Crystal record: PdPt3Ge2 (Pmc21)

The starting structure is a calculated one from the Alexandria database (agm005602686).

How was it computed?
Our DFT code relaxed the cell in r2SCAN, with our DFT code's soft PAW datasets, plane waves to 500 eV, Gaussian smearing of 0.1 eV. That geometry also served for the hybrid HSE06 (our DFT code). A copy was also relaxed with PBEsol (our DFT code) and the machine-learned potential MACE-MPA-0.

Computing times, on virtual CPUs of a shared AMD EPYC server
Method | k-points | One run
r2SCAN (our DFT code) | 9×5×5 | 3 min on 1 CPU
r2SCAN (VASP) | 9×5×5 | not given
PBEsol (our DFT code) | 9×5×5 | 95 s on 1 CPU
r2SCAN+SOC (our DFT code) | 9×5×5 | 2.5 min on 4 CPUs
HSE06 (our DFT code) | 9×5×5 | 1.7 min on 12 CPUs
HISS (our DFT code) | 9×5×5 | 2 min on 12 CPUs
MACE-MPA-0 | n/a | under 1 s on 1 CPU
One run is the wall time to compute the 12-atom cell from scratch, at fixed geometry with those k-points, plus any analysis of its bands, orbitals and charges, which differs between methods.

HSE06 tends to make a metal's bands too wide and its moments too large, so a GGA is often nearer to measurement. The density of states is a broadened average over interpolated bands, and can be 20% or more from the value at the Fermi level itself.

Where are the atoms?
The crystal is orthorhombic, Pmc21 (No. 26), with a = 3.733 Å, b = 7.580 Å, c = 6.593 Å. Its sites are Ge 2a (0, 0.366, 0.209), 2b (1/2, 0.130, 0.706); Pd 2a (0, 0.085, 0.001); Pt 2a (0, 0.666, 0.093), 2b (1/2, 0.170, 0.329), 2b (1/2, 0.607, 0.430).

What does the calculation predict?
Property | r2SCAN | HSE06 | PBEsol | MACE-MPA-0
Formation energy (eV/atom) | −0.429 | n/a | −0.439 | −0.424
Volume per atom (Å³) | 15.54 | n/a | 15.27 | 15.78
Bulk modulus (GPa) | n/a | n/a | 197 | 164
Density of states within 0.4 eV of E_F (states/eV per atom) | 0.19 | 0.15 | 0.20 | n/a
Shear modulus (GPa) | n/a | n/a | 33 | 20
Debye temperature from elasticity (K) | n/a | n/a | 202 | 157
Highest phonon at Γ (cm⁻¹) | n/a | n/a | 283 | 246

It has no band gap in r2SCAN. It has none in HSE06 or HISS either.

What is known of its stability?
At 0 K, PBEsol finds no imaginary vibration at the zone centre.